Trigonal Ca2RhAl3 from first principles

This crystal was built from Ca2PdAl3 (R-3m) by replacing Pd by Rh.

Method
We optimised the atoms and lattice with plane-wave r2SCAN in our DFT code, keeping the symmetry. For comparison we relaxed it with PBEsol (our DFT code).

Computing times, on virtual CPUs of a shared AMD EPYC server
Method | k-points | One run
r2SCAN (our DFT code) | 8×8×8 | 36 s on 1 CPU
PBEsol (our DFT code) | 8×8×8 | 20 s on 1 CPU
r2SCAN+SOC (our DFT code) | 8×8×8 | 63 s on 1 CPU
TM (VASP) | 8×8×8 | not given
HSE06 (our DFT code) | 7×7×7 | 40 s on 4 CPUs
One run is the wall time to compute the 6-atom cell from scratch, at fixed geometry with those k-points, plus any analysis of its bands, orbitals and charges, which differs between methods.

The plasma energy is the unscreened one, from the bands' slopes on the Fermi surface, which was sampled on a fine grid of its own, and not on the k-mesh. It is not the plasmon's energy, which is shifted by transitions between bands. Among metals that have been measured, Drude fits to optical data mostly come within 10% of such values for simple and noble metals. They are up to about 40% lower for transition metals and their compounds, and lower still for strongly correlated ones. The mean over directions is a root mean square. The resistivity is only the part that phonons cause in a perfect, ordered crystal, by the Boltzmann equation with harmonic phonons and no thermal expansion. In tests, half of 74 compounds measured 1.1 to 2 times r2SCAN's value, or 1.2 to 2.1 times PBEsol's, in part from their defects. A quarter measured more, carbides often several times as much, and a few about a third less than was computed. The mean over directions is the inverse of the mean conductivity, and is near a polycrystal's value.

Structure
{"space_group": "R-3m (No. 166, hexagonal axes)", "abc_angstrom": [5.509, 5.509, 13.411], "angles": [90, 90, 120], "sites": [["Al", "9d", 0, 0.5, 0.5], ["Ca", "6c", 0, 0, 0.3729], ["Rh", "3a", 0, 0, 0]]}

Properties
Formation energy (eV/atom): r2SCAN gives −0.553, PBEsol gives −0.510
Volume per atom (Å³): r2SCAN gives 19.58, PBEsol gives 19.23
Resistivity from phonons at 300 K (mean over directions), in μΩ cm: r2SCAN gives 20.8, PBEsol gives 20.2
Drude plasma energy (mean over directions), in eV: r2SCAN gives 4.48, PBEsol gives 4.46

It has no band gap in r2SCAN. It has none in HSE06 either.

Stability
At 0 K, r2SCAN finds no imaginary vibration in a supercell of 48 atoms.